Relaxed structures: TaWTi2Si4

Biaxial strain was applied to TaWTi2Si4 in the (100) plane. Positive strain is tensile. Indices refer to the conventional cell of the ordered crystal (Pmm2). On the hexagonal axes of the simpler crystal in which Ta and W aren't told apart, (100) is of the type {11-20}. The atoms and the rest of the lattice relaxed, so that the only stress is the imposed one.

TaWTi2Si4 (Pmm2), -2% biaxial strain in the (100) plane, relaxed in PBEsol (VASP):
{"group": "Pmm2", "cell": {"a": 3.09, "b": 7.899, "c": 4.801}, "sites": [["Si", "2g", 0, 0.2455, 0.6269], ["Si", "2h", 0.5, 0.2506, 0.1171], ["Ta", "1d", 0.5, 0.5, 0.4772], ["Ti", "1a", 0, 0, 0.9843], ["Ti", "1c", 0.5, 0, 0.479], ["W", "1b", 0, 0.5, 0.9774]]}

TaWTi2Si4 (Pmm2), -1% biaxial strain in the (100) plane, relaxed in PBEsol (VASP):
{"group": "Pmm2", "cell": {"a": 3.041, "b": 7.979, "c": 4.85}, "sites": [["Si", "2g", 0, 0.2463, 0.6314], ["Si", "2h", 0.5, 0.2513, 0.1203], ["Ta", "1d", 0.5, 0.5, 0.474], ["Ti", "1a", 0, 0, 0.9795], ["Ti", "1c", 0.5, 0, 0.4745], ["W", "1b", 0, 0.5, 0.9747]]}

TaWTi2Si4 (Pmm2), +1% biaxial strain in the (100) plane, relaxed in PBEsol (VASP):
{"group": "Pmm2", "cell": {"a": 2.969, "b": 8.141, "c": 4.948}, "sites": [["Si", "2g", 0, 0.2478, 0.6369], ["Si", "2h", 0.5, 0.2527, 0.1239], ["Ta", "1d", 0.5, 0.5, 0.4704], ["Ti", "1a", 0, 0, 0.9732], ["Ti", "1c", 0.5, 0, 0.4691], ["W", "1b", 0, 0.5, 0.9718]]}

TaWTi2Si4 (Pmm2), +2% biaxial strain in the (100) plane, relaxed in PBEsol (VASP):
{"group": "Pmm2", "cell": {"a": 2.923, "b": 8.221, "c": 4.997}, "sites": [["Si", "2g", 0, 0.2482, 0.6385], ["Si", "2h", 0.5, 0.2526, 0.1266], ["Ta", "1d", 0.5, 0.5, 0.4688], ["Ti", "1a", 0, 0, 0.9701], ["Ti", "1c", 0.5, 0, 0.4667], ["W", "1b", 0, 0.5, 0.9702]]}

TaWTi2Si4 (Pmm2), +2% biaxial strain in the (100) plane, other dimensions held, relaxed in PBEsol (VASP):
{"group": "Pmm2", "cell": {"a": 3.005, "b": 8.221, "c": 4.997}, "sites": [["Si", "2g", 0, 0.2488, 0.6377], ["Si", "2h", 0.5, 0.254, 0.1232], ["Ta", "1d", 0.5, 0.5, 0.4702], ["Ti", "1a", 0, 0, 0.9732], ["Ti", "1c", 0.5, 0, 0.4689], ["W", "1b", 0, 0.5, 0.9719]]}
